Relaxed structures: VTaO4

In VTaO4, every V atom was replaced by Al or Ti. Each began in the structure of VTaO4, and the atoms and the lattice relaxed within its symmetry.

VTaO4 (Cmc21), spin-polarized, unstable to distortion according to a learned potential, relaxed in PBEsol:
{"group": "Cmc2_1", "cell": {"a": 3.518, "b": 16.013, "c": 4.887}, "sites": [["O", "4a", 0, 0.1024, 0.8824], ["O", "4a", 0, 0.2929, 0.4479], ["O", "4a", 0, 0.3203, 0.9455], ["O", "4a", 0, 0.4778, 0.9137], ["Ta", "4a", 0, 0.4117, 0.227], ["V", "4a", 0, 0.2116, 0.1501]]}

VTaO4 (Cmc21), spin-polarized, unstable to distortion according to a learned potential, relaxed in r2SCAN:
{"group": "Cmc2_1", "cell": {"a": 3.538, "b": 16.04, "c": 4.921}, "sites": [["O", "4a", 0, 0.1015, 0.8756], ["O", "4a", 0, 0.294, 0.4486], ["O", "4a", 0, 0.3203, 0.9475], ["O", "4a", 0, 0.478, 0.9154], ["Ta", "4a", 0, 0.4118, 0.2251], ["V", "4a", 0, 0.2107, 0.1543]]}

AlTaO4 (Cmc21), unstable to distortion according to a learned potential, relaxed in PBEsol:
{"group": "Cmc2_1", "cell": {"a": 3.618, "b": 15.934, "c": 4.933}, "sites": [["Al", "4a", 0, 0.2412, 0.0038], ["O", "4a", 0, 0.1262, 0.8873], ["O", "4a", 0, 0.2646, 0.378], ["O", "4a", 0, 0.3519, 0.9368], ["O", "4a", 0, 0.4884, 0.5933], ["Ta", "4a", 0, 0.4112, 0.2675]]}

AlTaO4 (Cm), held on the lattice of VTaO4, relaxed in PBEsol:
{"group": "Cm", "cell": {"a": 16.012, "b": 3.518, "c": 4.887, "beta": 90.0}, "sites": [["Al", "2a", 0.2427, 0, 0.5006], ["Al", "2a", 0.2573, 0.5, 0.0006], ["O", "2a", 0.012, 0.5, 0.5954], ["O", "2a", 0.1269, 0, 0.3961], ["O", "2a", 0.147, 0.5, 0.9337], ["O", "2a", 0.2364, 0.5, 0.3737], ["O", "2a", 0.2636, 0, 0.8737], ["O", "2a", 0.353, 0, 0.4337], ["O", "2a", 0.3731, 0.5, 0.896], ["O", "2a", 0.488, 0, 0.0954], ["Ta", "2a", 0.0882, 0.5, 0.2672], ["Ta", "2a", 0.4118, 0, 0.7671]]}

AlTaO4 (started in Cm), held on the lattice of VTaO4, relaxed in r2SCAN:
{"group": "Cmc2_1", "cell": {"a": 3.539, "b": 16.04, "c": 4.921}, "sites": [["Al", "4a", 0, 0.2432, 0.9975], ["O", "4a", 0, 0.1274, 0.8942], ["O", "4a", 0, 0.2626, 0.3699], ["O", "4a", 0, 0.3533, 0.9388], ["O", "4a", 0, 0.488, 0.5981], ["Ta", "4a", 0, 0.4121, 0.2681]]}
